Relaxed structures: PbNbO3

In PbNbO3, every Nb atom was replaced by Zr, Sn or Hf. Each began in the structure of PbNbO3, and the atoms and the lattice relaxed within its symmetry.

PbNbO3 (Pm-3m), relaxed in PBE (GPAW):
{"group": "Pm-3m", "cell": {"a": 4.076}, "sites": [["Nb", "1b", 0.5, 0.5, 0.5], ["O", "3c", 0, 0.5, 0.5], ["Pb", "1a", 0, 0, 0]]}
